Ta6Te (C2/c)

This crystal was modelled from Ta6S (P-1) by replacing S by Te.

Our DFT code relaxed the cell in r2SCAN, with our DFT code's soft PAW datasets, plane waves to 500 eV, Gaussian smearing of 0.1 eV. A copy was also relaxed with the hybrid HSE06 (our DFT code), PBEsol (our DFT code) and the machine-learned potential SevenNet-l3i5.

Computing times, on virtual CPUs of a shared Intel Xeon server
Method | k-points | One run
r2SCAN (our DFT code) | 7×5×5 | 3.7 min on 2 CPUs
PBEsol (our DFT code) | 7×5×5 | 2.8 min on 2 CPUs
r2SCAN+SOC (our DFT code) | 7×5×5 | 3.5 min on 8 CPUs
MS1 (VASP) | 7×5×5 | not given
HSE06 (our DFT code) | 7×5×5 | 2.1 min on 12 CPUs
HISS (our DFT code) | 7×5×5 | 2.1 min on 12 CPUs
SevenNet-l3i5 | n/a | under 1 s on 1 CPU
One run is the wall time to compute the 14-atom cell from scratch, at fixed geometry with those k-points, plus any analysis of its bands, orbitals and charges, which differs between methods.

HSE06 tends to make a metal's bands too wide and its moments too large, so a GGA is often nearer to measurement. The density of states is a broadened average over interpolated bands, and can be 20% or more from the value at the Fermi level itself.

The crystal is monoclinic, C2/c (No. 15), with a = 7.667 Å, b = 14.513 Å, c = 5.258 Å, β = 109.7°. Its sites are Te 4e (0, 0.7145, 1/4); Ta 4a (0, 0, 0), 8f (0.281, 0.3693, 0.151), 8f (0.148, 0.5599, 0.061), 4e (0, 0.1818, 1/4).

At 0 K, PBEsol finds no imaginary vibration at the zone centre. In r2SCAN it is unstable against its elements.

Property | r2SCAN | HSE06 | PBEsol | SevenNet-l3i5
Formation energy (eV/atom) | 0.102 | 0.020 | 0.115 | −0.001
Volume per atom (Å³) | 19.67 | 19.53 | 19.25 | 20.07
Bulk modulus (GPa) | 143 | n/a | 154 | 151
Density of states within 0.4 eV of E_F (states/eV per atom) | 0.61 | 0.46 | 0.69 | n/a
Shear modulus (GPa) | 48 | n/a | 50 | 34
Debye temperature from elasticity (K) | 224 | n/a | 229 | 191
Highest phonon at Γ (cm⁻¹) | n/a | n/a | 266 | 267

It has no band gap in r2SCAN, and the states at the Fermi level are mainly Ta d. It has none in HSE06 or HISS either.